Relaxed structures: TaRu3Ge2

Films of TaRu3Ge2 were cut with (110) or (101) faces. Each has the bulk's composition, and bare surfaces. Indices refer to the conventional cell of the ordered crystal (P4/mmm). The in-plane lattice was held at the bulk's, and all atoms relaxed.

TaRu3Ge2 (P4/mmm), relaxed in r2SCAN+SOC:
{"group": "P4/mmm", "cell": {"a": 3.015, "c": 9.429}, "sites": [["Ge", "2g", 0, 0, 0.3387], ["Ru", "1d", 0.5, 0.5, 0.5], ["Ru", "2h", 0.5, 0.5, 0.1845], ["Ta", "1a", 0, 0, 0]]}

The (110) surface of TaRu3Ge2 (P4/mmm), 8.5 Å film, relaxed in r2SCAN:
24
Lattice="9.4378 0 0 0 4.2607 0 0 0 19.3506" pbc="T T F"
Ta 0 2.13 6.338
Ge 3.125 2.13 6.273
Ge 6.313 2.13 6.273
Ru 1.622 0 6.585
Ru 4.719 0 6.594
Ru 7.816 0 6.585
Ta 0 0 8.549
Ge 3.214 0 8.587
Ge 6.224 0 8.587
Ru 1.59 2.13 8.596
Ru 7.848 2.13 8.596
Ru 4.719 2.13 8.653
Ru 4.719 0 10.698
Ru 1.59 0 10.754
Ru 7.848 0 10.754
Ta 0 2.13 10.802
Ge 3.214 2.13 10.763
Ge 6.224 2.13 10.763
Ru 1.622 2.13 12.766
Ru 4.719 2.13 12.756
Ru 7.816 2.13 12.766
Ta 0 0 13.013
Ge 3.125 0 13.078
Ge 6.313 0 13.078

The (110) surface of TaRu3Ge2 (P4/mmm), 8.5 Å film, relaxed in PBEsol:
24
Lattice="9.4433 0 0 0 4.2336 0 0 0 19.3506" pbc="T T F"
Ge 3.148 2.117 6.302
Ge 6.295 2.117 6.302
Ta 0 2.117 6.359
Ru 1.628 0 6.602
Ru 4.722 0 6.6
Ru 7.816 0 6.602
Ta 0 0 8.554
Ge 3.216 0 8.597
Ge 6.227 0 8.597
Ru 1.597 2.117 8.603
Ru 4.722 2.117 8.641
Ru 7.846 2.117 8.603
Ru 1.597 0 10.747
Ru 4.722 0 10.71
Ru 7.846 0 10.747
Ta 0 2.117 10.796
Ge 3.216 2.117 10.754
Ge 6.227 2.117 10.754
Ru 1.628 2.117 12.749
Ru 7.816 2.117 12.749
Ru 4.722 2.117 12.75
Ta 0 0 12.992
Ge 3.148 0 13.048
Ge 6.295 0 13.048

The (101) surface of TaRu3Ge2 (P4/mmm), 11.4 Å film, relaxed in r2SCAN:
24
Lattice="9.907 0 0 0 3.0128 0 0 0 23.4948" pbc="T T F"
Ge 6.302 0 6.406
Ru 1.229 1.506 6.722
Ta 9.211 0 7.237
Ru 4.532 1.506 7.607
Ge 2.543 0 8.237
Ru 7.305 1.506 8.389
Ge 5.314 0 9.351
Ru 0.295 1.506 9.378
Ta 8.245 0 10.262
Ru 3.188 1.506 10.33
Ge 1.278 0 11.24
Ru 6.127 1.506 11.243
Ge 4.106 0 12.255
Ru 9.165 1.506 12.252
Ta 7.046 0 13.233
Ru 2.196 1.506 13.165
Ge 0.07 0 14.144
Ru 5.089 1.506 14.117
Ru 7.986 1.506 15.106
Ge 2.841 0 15.258
Ru 0.852 1.506 15.888
Ta 6.08 0 16.258
Ru 4.155 1.506 16.773
Ge 8.989 0 17.089

The (101) surface of TaRu3Ge2 (P4/mmm), 11.4 Å film, relaxed in PBEsol:
24
Lattice="9.9064 0 0 0 2.9936 0 0 0 23.4948" pbc="T T F"
Ge 6.279 0 6.434
Ru 1.188 1.497 6.745
Ta 9.167 0 7.252
Ru 4.504 1.497 7.613
Ge 2.513 0 8.247
Ru 7.265 1.497 8.418
Ge 5.271 0 9.375
Ru 0.283 1.497 9.374
Ta 8.232 0 10.267
Ru 3.184 1.497 10.33
Ge 1.272 0 11.234
Ru 6.11 1.497 11.253
Ru 9.18 1.497 12.242
Ge 4.111 0 12.261
Ta 7.058 0 13.228
Ru 2.2 1.497 13.165
Ge 0.113 0 14.12
Ru 5.1 1.497 14.121
Ru 8.025 1.497 15.077
Ge 2.871 0 15.248
Ru 0.88 1.497 15.882
Ta 6.123 0 16.243
Ru 4.196 1.497 16.75
Ge 9.011 0 17.061

The (101) surface of TaRu3Ge2 (P4/mmm), 11.4 Å film, relaxed in r2SCAN+SOC:
24
Lattice="9.8986 0 0 0 3.0147 0 0 0 23.4948" pbc="T T F"
Ge 6.297 0 6.405
Ru 1.225 1.507 6.719
Ta 9.2 0 7.238
Ru 4.527 1.507 7.604
Ge 2.538 0 8.234
Ru 7.297 1.507 8.391
Ge 5.307 0 9.35
Ru 0.293 1.507 9.377
Ta 8.237 0 10.262
Ru 3.185 1.507 10.328
Ge 1.278 0 11.239
Ru 6.121 1.507 11.243
Ge 4.102 0 12.255
Ru 9.157 1.507 12.252
Ta 7.041 0 13.232
Ru 2.194 1.507 13.167
Ge 0.073 0 14.145
Ru 5.086 1.507 14.118
Ru 7.981 1.507 15.104
Ge 2.842 0 15.261
Ru 0.853 1.507 15.89
Ta 6.078 0 16.257
Ru 4.154 1.507 16.776
Ge 8.981 0 17.089
